Relaxed structures: Mg6ZnO7

A uniaxial stress strained Mg6ZnO7 along [11-20]. Positive strain is tensile. Indices refer to the conventional cell of the ordered crystal (R-3m). On the cubic axes of the simpler crystal in which Mg and Zn aren't told apart, [11-20] is of the type <110>. The atoms and the rest of the lattice relaxed, so that the only stress is the imposed one.

Mg6ZnO7 (R-3m), -1% uniaxial strain along [11-20], relaxed in r2SCAN:
{"group": "C2/m", "cell": {"a": 5.175, "b": 2.951, "c": 17.13, "beta": 95.62}, "sites": [["Mg", "4i", 0.071, 0, 0.2137], ["Mg", "4i", 0.143, 0.5, 0.9288], ["Mg", "4i", 0.2149, 0, 0.6438], ["O", "2a", 0, 0, 0], ["O", "4i", 0.0721, 0.5, 0.7151], ["O", "4i", 0.141, 0, 0.426], ["O", "4i", 0.214, 0.5, 0.1425], ["Zn", "2d", 0, 0.5, 0.5]]}

Mg6ZnO7 (R-3m), -1% uniaxial strain along [11-20], relaxed in PBEsol:
{"group": "C2/m", "cell": {"a": 5.186, "b": 2.957, "c": 17.155, "beta": 95.63}, "sites": [["Mg", "4i", 0.071, 0, 0.2139], ["Mg", "4i", 0.143, 0.5, 0.9287], ["Mg", "4i", 0.2148, 0, 0.6434], ["O", "2a", 0, 0, 0], ["O", "4i", 0.072, 0.5, 0.7148], ["O", "4i", 0.1411, 0, 0.4263], ["O", "4i", 0.214, 0.5, 0.1426], ["Zn", "2d", 0, 0.5, 0.5]]}

Mg6ZnO7 (R-3m), +1% uniaxial strain along [11-20], relaxed in r2SCAN:
{"group": "C2/m", "cell": {"a": 5.15, "b": 3.01, "c": 17.087, "beta": 95.94}, "sites": [["Mg", "4i", 0.0716, 0, 0.2138], ["Mg", "4i", 0.1428, 0.5, 0.9287], ["Mg", "4i", 0.2141, 0, 0.6436], ["O", "2a", 0, 0, 0], ["O", "4i", 0.0712, 0.5, 0.7149], ["O", "4i", 0.1432, 0, 0.4262], ["O", "4i", 0.2144, 0.5, 0.1425], ["Zn", "2d", 0, 0.5, 0.5]]}

Mg6ZnO7 (R-3m), +1% uniaxial strain along [11-20], relaxed in PBEsol:
{"group": "C2/m", "cell": {"a": 5.161, "b": 3.017, "c": 17.108, "beta": 95.94}, "sites": [["Mg", "4i", 0.0717, 0, 0.214], ["Mg", "4i", 0.1428, 0.5, 0.9287], ["Mg", "4i", 0.214, 0, 0.6432], ["O", "2a", 0, 0, 0], ["O", "4i", 0.0711, 0.5, 0.7147], ["O", "4i", 0.1434, 0, 0.4265], ["O", "4i", 0.2145, 0.5, 0.1427], ["Zn", "2d", 0, 0.5, 0.5]]}

Mg6ZnO7 (R-3m), +2% uniaxial strain along [11-20], relaxed in r2SCAN:
{"group": "C2/m", "cell": {"a": 5.138, "b": 3.04, "c": 17.069, "beta": 96.12}, "sites": [["Mg", "4i", 0.072, 0, 0.2138], ["Mg", "4i", 0.1427, 0.5, 0.9287], ["Mg", "4i", 0.2136, 0, 0.6435], ["O", "2a", 0, 0, 0], ["O", "4i", 0.0707, 0.5, 0.7149], ["O", "4i", 0.1445, 0, 0.4262], ["O", "4i", 0.2147, 0.5, 0.1426], ["Zn", "2d", 0, 0.5, 0.5]]}

Mg6ZnO7 (R-3m), +2% uniaxial strain along [11-20], relaxed in PBEsol:
{"group": "C2/m", "cell": {"a": 5.149, "b": 3.047, "c": 17.089, "beta": 96.11}, "sites": [["Mg", "4i", 0.0721, 0, 0.2141], ["Mg", "4i", 0.1426, 0.5, 0.9286], ["Mg", "4i", 0.2134, 0, 0.6431], ["O", "2a", 0, 0, 0], ["O", "4i", 0.0705, 0.5, 0.7146], ["O", "4i", 0.1448, 0, 0.4266], ["O", "4i", 0.2147, 0.5, 0.1427], ["Zn", "2d", 0, 0.5, 0.5]]}

Mg6ZnO7 (R-3m), +2% uniaxial strain along [11-20], other dimensions held, relaxed in r2SCAN:
{"group": "C2/m", "cell": {"a": 5.163, "b": 3.04, "c": 17.107, "beta": 95.77}, "sites": [["Mg", "4i", 0.0713, 0, 0.2139], ["Mg", "4i", 0.1429, 0.5, 0.9287], ["Mg", "4i", 0.2146, 0, 0.6435], ["O", "2a", 0, 0, 0], ["O", "4i", 0.0715, 0.5, 0.7148], ["O", "4i", 0.1429, 0, 0.4263], ["O", "4i", 0.2142, 0.5, 0.1426], ["Zn", "2d", 0, 0.5, 0.5]]}

Mg6ZnO7 (R-3m), +2% uniaxial strain along [11-20], other dimensions held, relaxed in PBEsol:
{"group": "C2/m", "cell": {"a": 5.174, "b": 3.047, "c": 17.13, "beta": 95.78}, "sites": [["Mg", "4i", 0.0714, 0, 0.2141], ["Mg", "4i", 0.1429, 0.5, 0.9286], ["Mg", "4i", 0.2144, 0, 0.6431], ["O", "2a", 0, 0, 0], ["O", "4i", 0.0714, 0.5, 0.7145], ["O", "4i", 0.1431, 0, 0.4267], ["O", "4i", 0.2143, 0.5, 0.1427], ["Zn", "2d", 0, 0.5, 0.5]]}
